Relaxed structures: NbS3

Biaxial strain was applied to NbS3 in the (001) plane. Positive strain is tensile. The atoms and the rest of the lattice relaxed, so that the only stress is the imposed one.

NbS3 (P-1), relaxed in HSE06+D3 (VASP):
{"group": "P-1", "cell": {"a": 4.949, "b": 6.688, "c": 9.271, "alpha": 90.15, "beta": 96.87, "gamma": 90.02}, "sites": [["Nb", "2i", 0.2152, 0.0963, 0.3469], ["Nb", "2i", 0.2179, 0.6496, 0.3559], ["S", "2i", 0.0204, 0.6237, 0.8062], ["S", "2i", 0.0305, 0.1336, 0.8324], ["S", "2i", 0.2594, 0.3658, 0.5425], ["S", "2i", 0.2643, 0.8862, 0.5621], ["S", "2i", 0.3702, 0.867, 0.1625], ["S", "2i", 0.3815, 0.3759, 0.1928]]}

NbS3 (P-1), -1.6% biaxial strain in the (001) plane, relaxed in HSE06+D3 (VASP):
{"group": "P-1", "cell": {"a": 4.869, "b": 6.581, "c": 9.36, "alpha": 90.15, "beta": 96.68, "gamma": 90.02}, "sites": [["Nb", "2i", 0.2152, 0.0972, 0.3466], ["Nb", "2i", 0.2177, 0.6488, 0.3548], ["S", "2i", 0.0231, 0.624, 0.808], ["S", "2i", 0.0362, 0.1331, 0.8311], ["S", "2i", 0.2593, 0.3665, 0.5429], ["S", "2i", 0.2639, 0.8856, 0.5608], ["S", "2i", 0.3704, 0.8674, 0.1614], ["S", "2i", 0.3855, 0.3757, 0.192]]}

NbS3 (P-1), -1.6% biaxial strain in the (001) plane, relaxed in rev-vdW-DF2 (VASP):
{"group": "P-1", "cell": {"a": 4.891, "b": 6.638, "c": 9.227, "alpha": 90.04, "beta": 96.68, "gamma": 90.03}, "sites": [["Nb", "2i", 0.2149, 0.0994, 0.3432], ["Nb", "2i", 0.2179, 0.6473, 0.3518], ["S", "2i", 0.0267, 0.6229, 0.8168], ["S", "2i", 0.0432, 0.1325, 0.8359], ["S", "2i", 0.2594, 0.3669, 0.5448], ["S", "2i", 0.2643, 0.8849, 0.5623], ["S", "2i", 0.3685, 0.8683, 0.1519], ["S", "2i", 0.3878, 0.3765, 0.183]]}

NbS3 (P-1), -1.6% biaxial strain in the (001) plane, relaxed in r2SCAN+D3(BJ) (VASP):
{"group": "P-1", "cell": {"a": 4.898, "b": 6.633, "c": 9.216, "alpha": 90.07, "beta": 96.91, "gamma": 90.03}, "sites": [["Nb", "2i", 0.2139, 0.0983, 0.3436], ["Nb", "2i", 0.2169, 0.6482, 0.352], ["S", "2i", 0.026, 0.6232, 0.8158], ["S", "2i", 0.0405, 0.1327, 0.8367], ["S", "2i", 0.2598, 0.3669, 0.5446], ["S", "2i", 0.2646, 0.8851, 0.5623], ["S", "2i", 0.3652, 0.8682, 0.1532], ["S", "2i", 0.3823, 0.3762, 0.1835]]}

NbS3 (P-1), -0.8% biaxial strain in the (001) plane, relaxed in HSE06+D3 (VASP):
{"group": "P-1", "cell": {"a": 4.909, "b": 6.634, "c": 9.315, "alpha": 90.14, "beta": 96.74, "gamma": 90.02}, "sites": [["Nb", "2i", 0.2154, 0.0967, 0.3467], ["Nb", "2i", 0.218, 0.6493, 0.3554], ["S", "2i", 0.0214, 0.6237, 0.8069], ["S", "2i", 0.0323, 0.1333, 0.832], ["S", "2i", 0.2593, 0.3662, 0.5427], ["S", "2i", 0.264, 0.886, 0.5614], ["S", "2i", 0.3714, 0.8673, 0.1622], ["S", "2i", 0.3838, 0.3759, 0.1923]]}

NbS3 (P-1), -0.8% biaxial strain in the (001) plane, relaxed in rev-vdW-DF2 (VASP):
{"group": "P-1", "cell": {"a": 4.931, "b": 6.692, "c": 9.18, "alpha": 90.04, "beta": 96.8, "gamma": 90.03}, "sites": [["Nb", "2i", 0.2148, 0.0987, 0.3434], ["Nb", "2i", 0.2179, 0.6481, 0.3524], ["S", "2i", 0.026, 0.6227, 0.8154], ["S", "2i", 0.0396, 0.1329, 0.8372], ["S", "2i", 0.2595, 0.3664, 0.5445], ["S", "2i", 0.2645, 0.8853, 0.5631], ["S", "2i", 0.3696, 0.868, 0.1529], ["S", "2i", 0.3847, 0.3767, 0.1831]]}

NbS3 (P-1), -0.8% biaxial strain in the (001) plane, relaxed in r2SCAN+D3(BJ) (VASP):
{"group": "P-1", "cell": {"a": 4.938, "b": 6.687, "c": 9.171, "alpha": 90.06, "beta": 97.0, "gamma": 90.03}, "sites": [["Nb", "2i", 0.214, 0.0978, 0.3437], ["Nb", "2i", 0.217, 0.6488, 0.3525], ["S", "2i", 0.0248, 0.623, 0.8147], ["S", "2i", 0.0371, 0.1329, 0.8376], ["S", "2i", 0.2598, 0.3665, 0.5444], ["S", "2i", 0.2648, 0.8853, 0.5629], ["S", "2i", 0.3661, 0.8679, 0.154], ["S", "2i", 0.3799, 0.3763, 0.1836]]}

NbS3 (P-1), +0.8% biaxial strain in the (001) plane, relaxed in HSE06+D3 (VASP):
{"group": "P-1", "cell": {"a": 4.988, "b": 6.741, "c": 9.225, "alpha": 90.13, "beta": 96.8, "gamma": 90.02}, "sites": [["Nb", "2i", 0.216, 0.096, 0.347], ["Nb", "2i", 0.2187, 0.6502, 0.3564], ["S", "2i", 0.0174, 0.6232, 0.8053], ["S", "2i", 0.0267, 0.1336, 0.8327], ["S", "2i", 0.2592, 0.3654, 0.5424], ["S", "2i", 0.2641, 0.8864, 0.5627], ["S", "2i", 0.3711, 0.867, 0.1628], ["S", "2i", 0.3812, 0.3763, 0.1933]]}

NbS3 (P-1), +0.8% biaxial strain in the (001) plane, relaxed in rev-vdW-DF2 (VASP):
{"group": "P-1", "cell": {"a": 5.01, "b": 6.8, "c": 9.088, "alpha": 90.02, "beta": 97.03, "gamma": 90.03}, "sites": [["Nb", "2i", 0.2147, 0.0978, 0.3436], ["Nb", "2i", 0.218, 0.649, 0.3534], ["S", "2i", 0.0233, 0.6221, 0.8137], ["S", "2i", 0.0349, 0.1333, 0.8383], ["S", "2i", 0.2596, 0.3657, 0.5442], ["S", "2i", 0.265, 0.8858, 0.5645], ["S", "2i", 0.3682, 0.8677, 0.1536], ["S", "2i", 0.3805, 0.3771, 0.1838]]}

NbS3 (P-1), +0.8% biaxial strain in the (001) plane, relaxed in r2SCAN+D3(BJ) (VASP):
{"group": "P-1", "cell": {"a": 5.017, "b": 6.795, "c": 9.08, "alpha": 90.05, "beta": 97.14, "gamma": 90.03}, "sites": [["Nb", "2i", 0.2143, 0.0971, 0.344], ["Nb", "2i", 0.2174, 0.6496, 0.3535], ["S", "2i", 0.0213, 0.6225, 0.8132], ["S", "2i", 0.032, 0.1332, 0.8383], ["S", "2i", 0.2599, 0.3658, 0.5441], ["S", "2i", 0.265, 0.8858, 0.5641], ["S", "2i", 0.3652, 0.8677, 0.1546], ["S", "2i", 0.3768, 0.3767, 0.1844]]}

NbS3 (P-1), +1.6% biaxial strain in the (001) plane, relaxed in HSE06+D3 (VASP):
{"group": "P-1", "cell": {"a": 5.028, "b": 6.795, "c": 9.181, "alpha": 90.11, "beta": 96.86, "gamma": 90.02}, "sites": [["Nb", "2i", 0.2161, 0.0957, 0.3472], ["Nb", "2i", 0.2189, 0.6507, 0.3568], ["S", "2i", 0.0154, 0.623, 0.8047], ["S", "2i", 0.0246, 0.1336, 0.8328], ["S", "2i", 0.2592, 0.3651, 0.5423], ["S", "2i", 0.2643, 0.8866, 0.5632], ["S", "2i", 0.3702, 0.867, 0.1629], ["S", "2i", 0.38, 0.3765, 0.1938]]}

NbS3 (P-1), +1.6% biaxial strain in the (001) plane, relaxed in rev-vdW-DF2 (VASP):
{"group": "P-1", "cell": {"a": 5.05, "b": 6.854, "c": 9.041, "alpha": 90.01, "beta": 97.13, "gamma": 90.03}, "sites": [["Nb", "2i", 0.2147, 0.0974, 0.3438], ["Nb", "2i", 0.2181, 0.6494, 0.3539], ["S", "2i", 0.0217, 0.6218, 0.8131], ["S", "2i", 0.0328, 0.1334, 0.8386], ["S", "2i", 0.2597, 0.3654, 0.544], ["S", "2i", 0.2651, 0.886, 0.5651], ["S", "2i", 0.3671, 0.8676, 0.1537], ["S", "2i", 0.3788, 0.3773, 0.1842]]}

NbS3 (P-1), +1.6% biaxial strain in the (001) plane, relaxed in r2SCAN+D3(BJ) (VASP):
{"group": "P-1", "cell": {"a": 5.057, "b": 6.849, "c": 9.034, "alpha": 90.04, "beta": 97.2, "gamma": 90.03}, "sites": [["Nb", "2i", 0.2146, 0.0968, 0.3442], ["Nb", "2i", 0.2178, 0.65, 0.354], ["S", "2i", 0.0193, 0.6222, 0.8127], ["S", "2i", 0.0298, 0.1333, 0.8385], ["S", "2i", 0.2598, 0.3654, 0.544], ["S", "2i", 0.265, 0.8859, 0.5647], ["S", "2i", 0.3644, 0.8676, 0.1546], ["S", "2i", 0.3757, 0.3769, 0.1848]]}

NbS3 (P-1), +1.6% biaxial strain in the (001) plane, other dimensions held, relaxed in HSE06+D3 (VASP):
{"group": "P-1", "cell": {"a": 5.028, "b": 6.795, "c": 9.275, "alpha": 90.13, "beta": 96.91, "gamma": 90.02}, "sites": [["Nb", "2i", 0.2163, 0.0956, 0.3485], ["Nb", "2i", 0.2188, 0.6506, 0.3579], ["S", "2i", 0.0155, 0.6233, 0.8022], ["S", "2i", 0.0243, 0.1336, 0.8304], ["S", "2i", 0.2592, 0.3651, 0.5418], ["S", "2i", 0.2641, 0.8865, 0.5625], ["S", "2i", 0.3709, 0.867, 0.1662], ["S", "2i", 0.3799, 0.3764, 0.1965]]}

NbS3 (P-1), +1.6% biaxial strain in the (001) plane, other dimensions held, relaxed in rev-vdW-DF2 (VASP):
{"group": "P-1", "cell": {"a": 5.05, "b": 6.854, "c": 9.138, "alpha": 90.03, "beta": 97.08, "gamma": 90.03}, "sites": [["Nb", "2i", 0.2148, 0.0974, 0.3451], ["Nb", "2i", 0.218, 0.6494, 0.355], ["S", "2i", 0.0214, 0.6222, 0.8107], ["S", "2i", 0.0317, 0.1333, 0.8365], ["S", "2i", 0.2596, 0.3654, 0.5435], ["S", "2i", 0.2649, 0.886, 0.5642], ["S", "2i", 0.3687, 0.8676, 0.1573], ["S", "2i", 0.3792, 0.3771, 0.1871]]}

NbS3 (P-1), +1.6% biaxial strain in the (001) plane, other dimensions held, relaxed in r2SCAN+D3(BJ) (VASP):
{"group": "P-1", "cell": {"a": 5.057, "b": 6.849, "c": 9.128, "alpha": 90.06, "beta": 97.18, "gamma": 90.03}, "sites": [["Nb", "2i", 0.2145, 0.0967, 0.3454], ["Nb", "2i", 0.2175, 0.6499, 0.3549], ["S", "2i", 0.0192, 0.6226, 0.8104], ["S", "2i", 0.0289, 0.1332, 0.8365], ["S", "2i", 0.2598, 0.3655, 0.5435], ["S", "2i", 0.265, 0.8859, 0.5638], ["S", "2i", 0.3656, 0.8677, 0.158], ["S", "2i", 0.3759, 0.3767, 0.1876]]}
